Relaxed structures: Fe3Pt2Ni3

One point defect at a time was put into Fe3Pt2Ni3: Pt vacancy (next to 8 Fe and 4 Ni); H interstitial. The perfect cell has 32 atoms. Its lattice was held, and the atoms relaxed.

Fe3Pt2Ni3 (P4mm), spin-polarized, relaxed in r2SCAN:
{"group": "P4mm", "cell": {"a": 3.653, "c": 7.469}, "sites": [["Fe", "1b", 0.5, 0.5, 0.0178], ["Fe", "2c", 0, 0.5, 0.7433], ["Ni", "1b", 0.5, 0.5, 0.497], ["Ni", "2c", 0, 0.5, 0.2504], ["Pt", "1a", 0, 0, 0.0046], ["Pt", "1a", 0, 0, 0.4933]]}

A neutral Pt vacancy (next to 8 Fe and 4 Ni) in Fe3Pt2Ni3 (P4mm), 32-atom cell, spin-polarized, relaxed in r2SCAN:
{"group": "I4mm", "cell": {"a": 7.307, "c": 14.937}, "sites": [["Fe", "8c", 0.241, 0.241, 0.9913], ["Fe", "8d", 0, 0.2479, 0.1264], ["Fe", "8d", 0, 0.2489, 0.6282], ["Ni", "8c", 0.2495, 0.2495, 0.2518], ["Ni", "8d", 0, 0.2464, 0.8758], ["Ni", "8d", 0, 0.2488, 0.3753], ["Pt", "2a", 0, 0, 0.2518], ["Pt", "2a", 0, 0, 0.4983], ["Pt", "2a", 0, 0, 0.7555], ["Pt", "4b", 0, 0.5, 0.2528], ["Pt", "4b", 0, 0.5, 0.4976]]}

A neutral Pt vacancy (next to 8 Fe and 4 Ni) in Fe3Pt2Ni3 (P4mm), 32-atom cell, spin-polarized, relaxed in PBEsol:
{"group": "I4mm", "cell": {"a": 7.244, "c": 14.719}, "sites": [["Fe", "8c", 0.2411, 0.2411, 0.9946], ["Fe", "8d", 0, 0.2472, 0.1253], ["Fe", "8d", 0, 0.2495, 0.6274], ["Ni", "8c", 0.2497, 0.2497, 0.2502], ["Ni", "8d", 0, 0.2454, 0.8771], ["Ni", "8d", 0, 0.2497, 0.376], ["Pt", "2a", 0, 0, 0.2503], ["Pt", "2a", 0, 0, 0.4984], ["Pt", "2a", 0, 0, 0.7532], ["Pt", "4b", 0, 0.5, 0.2512], ["Pt", "4b", 0, 0.5, 0.4977]]}

A neutral H interstitial in Fe3Pt2Ni3 (P4mm), 32-atom cell, spin-polarized, relaxed in r2SCAN:
{"group": "I4mm", "cell": {"a": 7.307, "c": 14.937}, "sites": [["Fe", "2a", 0, 0, 0.2401], ["Fe", "2a", 0, 0, 0.7402], ["Fe", "4b", 0, 0.5, 0.2401], ["Fe", "8d", 0, 0.2482, 0.3778], ["Fe", "8d", 0, 0.258, 0.8781], ["H", "2a", 0, 0, 0.885], ["Ni", "2a", 0, 0, 0.0002], ["Ni", "2a", 0, 0, 0.5017], ["Ni", "4b", 0, 0.5, 0.0018], ["Ni", "8d", 0, 0.2496, 0.1241], ["Ni", "8d", 0, 0.25, 0.6249], ["Pt", "8c", 0.2491, 0.2491, 0.5031], ["Pt", "8c", 0.2494, 0.2494, 0.2473]]}

A neutral H interstitial in Fe3Pt2Ni3 (P4mm), 32-atom cell, spin-polarized, relaxed in PBEsol:
{"group": "I4mm", "cell": {"a": 7.244, "c": 14.719}, "sites": [["Fe", "2a", 0, 0, 0.2428], ["Fe", "2a", 0, 0, 0.7437], ["Fe", "4b", 0, 0.5, 0.2433], ["Fe", "8d", 0, 0.2489, 0.3776], ["Fe", "8d", 0, 0.2556, 0.8778], ["H", "2a", 0, 0, 0.8745], ["Ni", "2a", 0, 0, 0.5], ["Ni", "2a", 0, 0, 0.9998], ["Ni", "4b", 0, 0.5, 0.5], ["Ni", "8d", 0, 0.2497, 0.6258], ["Ni", "8d", 0, 0.2502, 0.1251], ["Pt", "8c", 0.2491, 0.2491, 0.2481], ["Pt", "8c", 0.2492, 0.2492, 0.5017]]}
